Relaxed structures: ZrTiSi4

Biaxial strain was applied to ZrTiSi4 in the (010) plane. Positive strain is tensile. Indices refer to the conventional cell of the ordered crystal (C2/m). The atoms and the rest of the lattice relaxed, so that the only stress is the imposed one.

ZrTiSi4 (C2/m), -1% biaxial strain in the (010) plane, relaxed in r2SCAN (VASP):
{"group": "C2/m", "cell": {"a": 14.116, "b": 3.64, "c": 7.158, "beta": 90.09}, "sites": [["Si", "4i", 0.0552, 0.5, 0.3661], ["Si", "4i", 0.0575, 0.5, 0.8836], ["Si", "4i", 0.2468, 0.5, 0.1214], ["Si", "4i", 0.2478, 0, 0.37], ["Ti", "4i", 0.1054, 0, 0.1234], ["Zr", "4i", 0.1036, 0, 0.6264]]}

ZrTiSi4 (C2/m), -1% biaxial strain in the (010) plane, relaxed in PBEsol (Quantum ESPRESSO):
{"group": "C2/m", "cell": {"a": 13.831, "b": 3.629, "c": 7.143, "beta": 90.09}, "sites": [["Si", "4i", 0.0578, 0.5, 0.3659], ["Si", "4i", 0.0598, 0.5, 0.8837], ["Si", "4i", 0.2468, 0.5, 0.1213], ["Si", "4i", 0.2477, 0, 0.3699], ["Ti", "4i", 0.1042, 0, 0.123], ["Zr", "4i", 0.1024, 0, 0.6267]]}

ZrTiSi4 (C2/m), -0.5% biaxial strain in the (010) plane, relaxed in r2SCAN (VASP):
{"group": "C2/m", "cell": {"a": 14.187, "b": 3.628, "c": 7.195, "beta": 90.09}, "sites": [["Si", "4i", 0.0549, 0.5, 0.3663], ["Si", "4i", 0.0569, 0.5, 0.8834], ["Si", "4i", 0.247, 0.5, 0.1215], ["Si", "4i", 0.2476, 0, 0.37], ["Ti", "4i", 0.1056, 0, 0.1235], ["Zr", "4i", 0.1039, 0, 0.6263]]}

ZrTiSi4 (C2/m), -0.5% biaxial strain in the (010) plane, relaxed in PBEsol (Quantum ESPRESSO):
{"group": "C2/m", "cell": {"a": 13.901, "b": 3.617, "c": 7.179, "beta": 90.09}, "sites": [["Si", "4i", 0.0575, 0.5, 0.3659], ["Si", "4i", 0.0592, 0.5, 0.8836], ["Si", "4i", 0.247, 0.5, 0.1213], ["Si", "4i", 0.2474, 0, 0.37], ["Ti", "4i", 0.1044, 0, 0.1231], ["Zr", "4i", 0.1027, 0, 0.6267]]}

ZrTiSi4 (C2/m), +0.5% biaxial strain in the (010) plane, relaxed in r2SCAN (VASP):
{"group": "C2/m", "cell": {"a": 14.33, "b": 3.605, "c": 7.267, "beta": 90.09}, "sites": [["Si", "4i", 0.0542, 0.5, 0.3665], ["Si", "4i", 0.0558, 0.5, 0.8831], ["Si", "4i", 0.2472, 0, 0.3701], ["Si", "4i", 0.2473, 0.5, 0.1216], ["Ti", "4i", 0.1061, 0, 0.1237], ["Zr", "4i", 0.1045, 0, 0.6262]]}

ZrTiSi4 (C2/m), +0.5% biaxial strain in the (010) plane, relaxed in PBEsol (Quantum ESPRESSO):
{"group": "C2/m", "cell": {"a": 14.041, "b": 3.592, "c": 7.252, "beta": 90.09}, "sites": [["Si", "4i", 0.0568, 0.5, 0.3661], ["Si", "4i", 0.0581, 0.5, 0.8833], ["Si", "4i", 0.247, 0, 0.3701], ["Si", "4i", 0.2474, 0.5, 0.1215], ["Ti", "4i", 0.1049, 0, 0.1232], ["Zr", "4i", 0.1033, 0, 0.6265]]}

ZrTiSi4 (C2/m), +1% biaxial strain in the (010) plane, relaxed in r2SCAN (VASP):
{"group": "C2/m", "cell": {"a": 14.401, "b": 3.594, "c": 7.303, "beta": 90.09}, "sites": [["Si", "4i", 0.0538, 0.5, 0.3666], ["Si", "4i", 0.0552, 0.5, 0.8829], ["Si", "4i", 0.2471, 0, 0.3702], ["Si", "4i", 0.2474, 0.5, 0.1217], ["Ti", "4i", 0.1064, 0, 0.1237], ["Zr", "4i", 0.1047, 0, 0.6261]]}

ZrTiSi4 (C2/m), +1% biaxial strain in the (010) plane, relaxed in PBEsol (Quantum ESPRESSO):
{"group": "C2/m", "cell": {"a": 14.11, "b": 3.58, "c": 7.288, "beta": 90.09}, "sites": [["Si", "4i", 0.0565, 0.5, 0.3662], ["Si", "4i", 0.0576, 0.5, 0.8831], ["Si", "4i", 0.2468, 0, 0.3701], ["Si", "4i", 0.2476, 0.5, 0.1216], ["Ti", "4i", 0.1051, 0, 0.1232], ["Zr", "4i", 0.1036, 0, 0.6264]]}

ZrTiSi4 (C2/m), +1% biaxial strain in the (010) plane, other dimensions held, relaxed in r2SCAN (VASP):
{"group": "C2/m", "cell": {"a": 14.401, "b": 3.616, "c": 7.303, "beta": 90.09}, "sites": [["Si", "4i", 0.0539, 0.5, 0.3666], ["Si", "4i", 0.0554, 0.5, 0.8829], ["Si", "4i", 0.2473, 0, 0.3701], ["Si", "4i", 0.2473, 0.5, 0.1217], ["Ti", "4i", 0.1064, 0, 0.1237], ["Zr", "4i", 0.1047, 0, 0.6261]]}

ZrTiSi4 (C2/m), +1% biaxial strain in the (010) plane, other dimensions held, relaxed in PBEsol (Quantum ESPRESSO):
{"group": "C2/m", "cell": {"a": 14.11, "b": 3.604, "c": 7.288, "beta": 90.09}, "sites": [["Si", "4i", 0.0566, 0.5, 0.3662], ["Si", "4i", 0.0578, 0.5, 0.8832], ["Si", "4i", 0.247, 0, 0.37], ["Si", "4i", 0.2474, 0.5, 0.1215], ["Ti", "4i", 0.1051, 0, 0.1232], ["Zr", "4i", 0.1034, 0, 0.6265]]}
